Computed properties of Ge3Si2C (I-4m2)

The starting structure is that of Ge (Fd-3m), with 1/6 of the Ge replaced by C and 1/3 of the Ge replaced by Si in one ordered arrangement.

We optimised the atoms and lattice with plane-wave LDA in our DFT code, keeping the symmetry. For comparison we relaxed it with the machine-learned potential SevenNet-l3i5 and r2SCAN (our DFT code).

Computing times, on virtual CPUs of a shared Intel Xeon (Granite Rapids) server
Method | k-points | One run
LDA (our DFT code) | 10×10×10 | 83 s on 1 CPU
PW91 (GPAW) | 10×10×10 | not given
r2SCAN (our DFT code) | 10×10×10 | 3.1 min on 1 CPU
SevenNet-l3i5 | n/a | under 1 s on 1 CPU
One run is the wall time to compute the 6-atom cell from scratch, at fixed geometry with those k-points, plus any analysis of its bands, orbitals and charges, which differs between methods.

The density of states is a broadened average over interpolated bands, and can be 20% or more from the value at the Fermi level itself. The orbitals' densities at the program's own Fermi level add up to more than the LDA density of states. Two such values in three are over 10% too low, and some by half. The formation energy's elemental references include diamond-cubic C. The hardness isn't simulated, but is estimated as 0.151 times the shear modulus, by Teter's empirical rule. In tests on known covalent crystals, that was typically within 20% of the measured hardness, and at times 50% off. It leaves out the hardening of real samples by alloying, dopants and other defects.

The crystal is tetragonal (I-4m2). Its primitive cell in extended XYZ format, in Å:
6
Lattice="0 -3.6571 0 -3.6571 0 0 1.8285 -1.8285 -7.8436" pbc="T T T"
C 0 0 0
Si -1.829 -1.829 -2.493
Si 0 -3.657 -5.35
Ge 0 -1.829 -1.05
Ge -1.829 -3.657 -3.922
Ge 0 -1.829 -6.793

Property | LDA | SevenNet-l3i5 | r2SCAN
Formation energy (eV/atom) | 0.390 | 0.368 | n/a
Volume per atom (Å³) | 17.48 | 18.47 | 18.00
Bulk modulus (GPa) | 103 | 91 | 101
Vickers hardness estimate (GPa) | 10.1 | 5.0 | 11.2
Density of states at E_F (states/eV per atom) | 0.05 | n/a | 0.02
Shear modulus (GPa) | 67 | 33 | 74

It has no band gap in LDA.

At 0 K, LDA finds no imaginary vibration at the zone centre. In LDA it is unstable against its elements.